Relaxed structures: CoNi4Si10

A uniaxial stress strained CoNi4Si10 along [0001]. Positive strain is tensile. Indices refer to the conventional cell of the ordered crystal (R-3m). On the cubic axes of the simpler crystal in which Co and Ni aren't told apart, [0001] is of the type <111>. The atoms and the rest of the lattice relaxed, so that the only stress is the imposed one.

CoNi4Si10 (R-3m), -1% uniaxial strain along [0001], relaxed in PBE (VASP):
{"group": "R-3m", "cell": {"a": 3.841, "c": 46.438}, "sites": [["Co", "3a", 0, 0, 0], ["Ni", "6c", 0, 0, 0.2001], ["Ni", "6c", 0, 0, 0.4], ["Si", "6c", 0, 0, 0.049], ["Si", "6c", 0, 0, 0.1497], ["Si", "6c", 0, 0, 0.2508], ["Si", "6c", 0, 0, 0.3488], ["Si", "6c", 0, 0, 0.45]]}

CoNi4Si10 (R-3m), -2% uniaxial strain along [0001], relaxed in PBE (VASP):
{"group": "R-3m", "cell": {"a": 3.851, "c": 45.969}, "sites": [["Co", "3a", 0, 0, 0], ["Ni", "6c", 0, 0, 0.2001], ["Ni", "6c", 0, 0, 0.4], ["Si", "6c", 0, 0, 0.0492], ["Si", "6c", 0, 0, 0.1495], ["Si", "6c", 0, 0, 0.2509], ["Si", "6c", 0, 0, 0.3486], ["Si", "6c", 0, 0, 0.4502]]}

CoNi4Si10 (R-3m), -3% uniaxial strain along [0001], relaxed in PBE (VASP):
{"group": "R-3m", "cell": {"a": 3.861, "c": 45.499}, "sites": [["Co", "3a", 0, 0, 0], ["Ni", "6c", 0, 0, 0.2001], ["Ni", "6c", 0, 0, 0.4], ["Si", "6c", 0, 0, 0.0495], ["Si", "6c", 0, 0, 0.1493], ["Si", "6c", 0, 0, 0.2511], ["Si", "6c", 0, 0, 0.3484], ["Si", "6c", 0, 0, 0.4505]]}

CoNi4Si10 (R-3m), -3% uniaxial strain along [0001], other dimensions held, relaxed in PBE (VASP):
{"group": "R-3m", "cell": {"a": 3.831, "c": 45.499}, "sites": [["Co", "3a", 0, 0, 0], ["Ni", "6c", 0, 0, 0.2001], ["Ni", "6c", 0, 0, 0.4], ["Si", "6c", 0, 0, 0.0493], ["Si", "6c", 0, 0, 0.1494], ["Si", "6c", 0, 0, 0.251], ["Si", "6c", 0, 0, 0.3486], ["Si", "6c", 0, 0, 0.4503]]}
